HfTiGe (Ima2)

This crystal was derived from Hf2Ge (I4/mcm) by replacing 50% of the Hf by Ti in an ordered pattern.

Method
Structure relaxed by r2SCAN in our DFT code. Relaxed separately: the hybrid HSE06 (our DFT code), PBEsol (our DFT code) and the machine-learned potential PET-OMat-S.

Computing times, on virtual CPUs of a shared AMD EPYC server
Method | k-points | One run
r2SCAN (our DFT code) | 8×8×8 | 88 s on 1 CPU
r2SCAN (VASP) | 8×8×8 | not given
PBEsol (our DFT code) | 8×8×8 | 69 s on 1 CPU
TM (VASP) | 8×8×8 | not given
r2SCAN+rVV10 (our DFT code) | 8×8×8 | 72 s on 1 CPU
HSE06 (our DFT code) | 7×7×7 | 76 s on 6 CPUs
HSE12s (our DFT code) | 7×7×7 | 72 s on 6 CPUs
PET-OMat-S | n/a | under 1 s on 1 CPU
PBEsol+DMFT (w2dynamics) | 8×8×8 | not given
One run is the wall time to compute the 6-atom cell from scratch, at fixed geometry with those k-points, plus any analysis of its bands, orbitals and charges, which differs between methods. DMFT's k-points and times are for primitive cells, which can have fewer atoms, and one run covers its bands and all the iterations of its loop.

HSE06 tends to make a metal's bands too wide and its moments too large, so a GGA is often nearer to measurement. The density of states is a broadened average over interpolated bands, and can be 20% or more from the value at the Fermi level itself.

Properties
Property | r2SCAN | HSE06 | PBEsol | PET-OMat-S
Formation energy (eV/atom) | −0.644 | −0.653 | −0.650 | −0.580
Volume per atom (Å³) | 17.75 | 17.73 | 17.36 | 18.00
Bulk modulus (GPa) | n/a | 142 | 140 | 130
Density of states within 0.4 eV of E_F (states/eV per atom) | 0.49 | 0.37 | 0.58 | n/a
Shear modulus (GPa) | n/a | n/a | 97 | 86
Debye temperature from elasticity (K) | n/a | n/a | 406 | 384

It has no band gap in r2SCAN, and the states at the Fermi level are mainly Ti d and Hf d. It has none in HSE06 or HSE12s either. Dynamical mean-field theory (PBEsol+DMFT in w2dynamics; U = 3.7 eV and J = 0.57 eV on Ti d) describes the paramagnet at 600 K. Such results depend on U and J. The paramagnet is a Fermi liquid. It has a mass enhancement of 1.1 and no large unscreened d moment.

Stability
At 0 K, r2SCAN finds no imaginary vibration at the zone centre. Its r2SCAN energy of mixing from Hf2Ge and Ti2Ge in the I4/mcm structure is +27 meV/atom.

Structure
data_HfTiGe
_symmetry_space_group_name_H-M 'Ima2'
_symmetry_Int_Tables_number 46
_cell_length_a 5.179
_cell_length_b 6.424
_cell_length_c 6.401
_cell_angle_alpha 90
_cell_angle_beta 90
_cell_angle_gamma 90
loop_
_atom_site_label
_atom_site_fract_x
_atom_site_fract_y
_atom_site_fract_z
Ge1 0 0 0.2553
Ti1 0.25 0.3425 0.0937
Hf1 0.25 0.6506 0.401